Relaxed structures: Ta3Nb2C5

The amount of Hf in Ta3Nb2C5 was varied, by putting it in place of one Ta atom (site 1 of 2) in cells of 30 and 20 atoms. In each cell the atoms and the lattice relaxed.

Hf substituting for Ta (site 1 of 2) in Ta3Nb2C5 (R-3m), 11.1% Hf, relaxed in PBE:
30
Lattice="-4.7619 -2.7497 -0.0001 -4.7615 2.7491 -0.0001 1.587 -0.9162 -12.9637" pbc="T T T"
C -6.349 -0.001 -11.707
C -3.175 0 -11.691
C 0 0 -11.691
Nb -6.349 -1.824 -10.382
Nb -3.167 -1.838 -10.382
Nb -4.769 0.911 -10.382
C -4.743 -0.927 -9.079
C -1.588 -0.895 -9.079
C -3.193 1.822 -9.079
Hf -6.349 -0.001 -7.779
Ta -3.174 0 -7.794
Ta 0 0 -7.794
C -3.192 -1.823 -6.459
C -4.744 0.927 -6.459
C -1.587 0.896 -6.459
Ta -7.934 -0.914 -5.158
Ta -4.767 -0.914 -5.158
Ta -1.589 -0.92 -5.158
C -6.35 0 -3.887
C -3.175 -0.001 -3.902
C 0 0 -3.902
Nb -3.174 -1.834 -2.596
Nb -4.76 0.916 -2.6
Nb -1.586 0.915 -2.599
C -4.762 -0.917 -1.278
C -1.587 -0.916 -1.278
C -3.174 1.832 -1.278
Ta -6.349 0 -0.002
Ta -3.175 0.001 0
Ta -0.001 0 0

Hf substituting for Ta (site 1 of 2) in Ta3Nb2C5 (R-3m), 16.7% Hf, relaxed in PBE:
20
Lattice="-3.1791 0 0 -1.5896 -2.7532 0 0 1.8355 25.9565" pbc="T T T"
C -3.179 -1.835 1.22
Nb -1.59 -0.918 2.531
C -3.179 0 3.826
Hf -3.179 -1.835 5.184
C -1.59 -0.918 6.575
Ta -3.179 0 7.862
C -3.179 -1.835 9.126
Nb -1.59 -0.918 10.417
C -3.179 0 11.743
Ta -1.59 0.918 13.012
C -1.59 -0.918 14.283
Nb -3.179 0 15.597
C -1.59 0.918 16.9
Ta -1.59 -0.918 18.158
C -3.179 0 19.46
Ta -1.59 0.918 20.761
C -1.59 -0.918 22.018
Nb -3.179 0 23.319
C -1.59 0.918 24.634
Ta -1.59 -0.918 25.918
